Relaxed structures: C5H8Te3

In C5H8Te3, every Te atom was replaced by S or Se. Each began in the structure of C5H8Te3, and the atoms and the lattice relaxed within its symmetry.

C5H8S3 (C2/c), relaxed in HSE06+D3 (VASP):
{"group": "C2/c", "cell": {"a": 11.606, "b": 7.744, "c": 9.099, "beta": 108.05}, "sites": [["C", "4e", 0, 0.4778, 0.25], ["C", "8f", 0.0673, 0.1926, 0.7972], ["C", "8f", 0.1514, 0.1531, 0.7031], ["H", "8f", 0.0811, 0.0988, 0.8911], ["H", "8f", 0.1355, 0.2394, 0.604], ["H", "8f", 0.1366, 0.0204, 0.6605], ["H", "8f", 0.2462, 0.1649, 0.7727], ["S", "4e", 0, 0.2664, 0.25], ["S", "8f", 0.1003, 0.4015, 0.8906]]}

C5H8S3 (C2/c), relaxed in r2SCAN+rVV10 (our DFT code):
{"group": "C2/c", "cell": {"a": 11.417, "b": 7.604, "c": 9.08, "beta": 109.81}, "sites": [["C", "4e", 0, 0.4731, 0.25], ["C", "8f", 0.0697, 0.1895, 0.7976], ["C", "8f", 0.1526, 0.1545, 0.7008], ["H", "8f", 0.0869, 0.0922, 0.8916], ["H", "8f", 0.1329, 0.246, 0.6026], ["H", "8f", 0.1358, 0.0207, 0.6543], ["H", "8f", 0.2491, 0.3346, 0.2291], ["S", "4e", 0, 0.2563, 0.25], ["S", "8f", 0.1049, 0.4033, 0.8953]]}

C5H8Se3 (C2/c), relaxed in HSE06+D3 (VASP):
{"group": "C2/c", "cell": {"a": 11.785, "b": 8.132, "c": 9.432, "beta": 107.02}, "sites": [["C", "4e", 0, 0.483, 0.25], ["C", "8f", 0.0658, 0.1819, 0.7929], ["C", "8f", 0.1476, 0.1503, 0.6985], ["H", "8f", 0.0806, 0.0906, 0.8818], ["H", "8f", 0.1319, 0.0262, 0.6521], ["H", "8f", 0.1322, 0.2371, 0.6065], ["H", "8f", 0.2407, 0.1581, 0.763], ["Se", "4e", 0, 0.2631, 0.25], ["Se", "8f", 0.1028, 0.3931, 0.8982]]}

C5H8Se3 (C2/c), relaxed in rVV10 (our DFT code):
{"group": "C2/c", "cell": {"a": 11.547, "b": 8.02, "c": 9.345, "beta": 108.76}, "sites": [["C", "4e", 0, 0.4914, 0.25], ["C", "8f", 0.0686, 0.1625, 0.794], ["C", "8f", 0.1506, 0.1331, 0.6973], ["H", "8f", 0.0865, 0.069, 0.8849], ["H", "8f", 0.1322, 0.2229, 0.6038], ["H", "8f", 0.1333, 0.0068, 0.6485], ["H", "8f", 0.2479, 0.1407, 0.7636], ["Se", "4e", 0, 0.2649, 0.25], ["Se", "8f", 0.1091, 0.3809, 0.906]]}

C5H8Se3 (C2/c), relaxed in r2SCAN+rVV10 (our DFT code):
{"group": "C2/c", "cell": {"a": 11.548, "b": 7.978, "c": 9.363, "beta": 108.49}, "sites": [["C", "4e", 0, 0.4784, 0.25], ["C", "8f", 0.0679, 0.1788, 0.7944], ["C", "8f", 0.1507, 0.1502, 0.6995], ["H", "8f", 0.0844, 0.0845, 0.8838], ["H", "8f", 0.132, 0.026, 0.6475], ["H", "8f", 0.135, 0.243, 0.6096], ["H", "8f", 0.2469, 0.1543, 0.7668], ["Se", "4e", 0, 0.2534, 0.25], ["Se", "8f", 0.1064, 0.3949, 0.9037]]}

C5H8Se3 (C2/c), held on the lattice of C5H8Te3, relaxed in HSE06+D3 (VASP):
{"group": "C2/c", "cell": {"a": 11.894, "b": 8.661, "c": 9.937, "beta": 100.19}, "sites": [["C", "4e", 0, 0.4851, 0.25], ["C", "8f", 0.0607, 0.1989, 0.7906], ["C", "8f", 0.1524, 0.1663, 0.7062], ["H", "8f", 0.0652, 0.1145, 0.8734], ["H", "8f", 0.1402, 0.0505, 0.662], ["H", "8f", 0.1492, 0.2489, 0.6226], ["H", "8f", 0.2376, 0.1706, 0.7682], ["Se", "4e", 0, 0.2782, 0.25], ["Se", "8f", 0.088, 0.3982, 0.8867]]}

C5H8Se3 (C2/c), held on the lattice of C5H8Te3, relaxed in rVV10 (our DFT code):
{"group": "C2/c", "cell": {"a": 11.61, "b": 8.588, "c": 9.856, "beta": 102.87}, "sites": [["C", "4e", 0, 0.4889, 0.25], ["C", "8f", 0.063, 0.1857, 0.7951], ["C", "8f", 0.1591, 0.1552, 0.7153], ["H", "8f", 0.0678, 0.0998, 0.8792], ["H", "8f", 0.1467, 0.0381, 0.6686], ["H", "8f", 0.1558, 0.24, 0.631], ["H", "8f", 0.2478, 0.1594, 0.7834], ["Se", "4e", 0, 0.2767, 0.25], ["Se", "8f", 0.0896, 0.3911, 0.8979]]}

C5H8Se3 (C2/c), held on the lattice of C5H8Te3, relaxed in r2SCAN+D3(BJ) (our DFT code):
{"group": "C2/c", "cell": {"a": 11.688, "b": 8.564, "c": 9.861, "beta": 102.28}, "sites": [["C", "4e", 0, 0.4844, 0.25], ["C", "8f", 0.0629, 0.1944, 0.7919], ["C", "8f", 0.1544, 0.1641, 0.7068], ["H", "8f", 0.0696, 0.1081, 0.8751], ["H", "8f", 0.1401, 0.0482, 0.6597], ["H", "8f", 0.1491, 0.2496, 0.6237], ["H", "8f", 0.2428, 0.1669, 0.7705], ["Se", "4e", 0, 0.2744, 0.25], ["Se", "8f", 0.0916, 0.3968, 0.8915]]}

C5H8Se3 (C2/c), held on the lattice of C5H8Te3, relaxed in r2SCAN+rVV10 (our DFT code):
{"group": "C2/c", "cell": {"a": 11.656, "b": 8.546, "c": 9.837, "beta": 102.16}, "sites": [["C", "4e", 0, 0.4843, 0.25], ["C", "8f", 0.0628, 0.1938, 0.7925], ["C", "8f", 0.1553, 0.1637, 0.708], ["H", "8f", 0.0689, 0.1071, 0.8758], ["H", "8f", 0.1414, 0.0474, 0.6606], ["H", "8f", 0.1506, 0.2496, 0.6248], ["H", "8f", 0.2437, 0.1666, 0.7724], ["Se", "4e", 0, 0.2738, 0.25], ["Se", "8f", 0.0908, 0.3966, 0.8925]]}
